Ca4Ag3AuSb4 (Imm2)

Ca4Ag3AuSb4 was built from CaAuP (P63/mmc) by replacing 75% of the Au by Ag in an ordered pattern, then replacing P by Sb.

We optimised the atoms and lattice with plane-wave r2SCAN in our DFT code, keeping the symmetry. We then ran LDA (VASP) on the result. For comparison we relaxed it with PBEsol (our DFT code) and the machine-learned potential SevenNet-l3i5.

Computing times, on virtual CPUs of a shared AMD EPYC server
Method | k-points | One run
r2SCAN (our DFT code) | 7×7×7 | 3.1 min on 2 CPUs
PBEsol (our DFT code) | 7×7×7 | 3 min on 1 CPU
LDA (VASP) | 7×7×7 | not given
mBEEF (VASP) | 7×7×7 | not given
r2SCAN+SOC (our DFT code) | 7×7×7 | 2.3 min on 6 CPUs
HSE06 (our DFT code) | 7×7×7 | 97 s on 16 CPUs
SevenNet-l3i5 | n/a | under 1 s on 1 CPU
One run is the wall time to compute the 12-atom cell from scratch, at fixed geometry with those k-points, plus any analysis of its bands, orbitals and charges, which differs between methods.

A machine-learned potential finds that this structure, once disturbed, distorts and gains at least 20 meV per atom. The density of states is a broadened average over interpolated bands, and can be 20% or more from the value at the Fermi level itself.

The crystal is orthorhombic (Imm2). Its primitive cell in POSCAR format:
Ca4Ag3AuSb4
1.0
-4.698 0 0
0 8.1239 0
-2.349 -4.062 -8.0887
Sb Ca Ag Au
4 4 3 1
Direct
0.375 0.9595 0.25
0.875 0.4581 0.25
0.6223 0.0439 0.7554
0.1277 0.5386 0.7446
0.001 0.9923 0.9979
0.4988 0.5072 0.0025
0.2512 0.7548 0.4975
0.749 0.2444 0.5021
0.1201 0.2127 0.7597
0.6299 0.703 0.7403
0.375 0.2934 0.25
0.875 0.7922 0.25

Method | Formation energy (eV/atom) | Volume per atom (Å³) | Density of states within 0.4 eV of E_F (states/eV per atom) | Highest phonon at Γ (cm⁻¹)
r2SCAN | −0.817 | 25.73 | 0.08 | 212
PBEsol | −0.725 | 24.69 | 0.11 | 211
SevenNet-l3i5 | −0.718 | 26.13 | n/a | 168
LDA | n/a | n/a | 0.13 | n/a

It has no band gap in r2SCAN.

At 0 K, r2SCAN finds it unstable, with imaginary vibration at the zone centre (down to 43i cm⁻¹).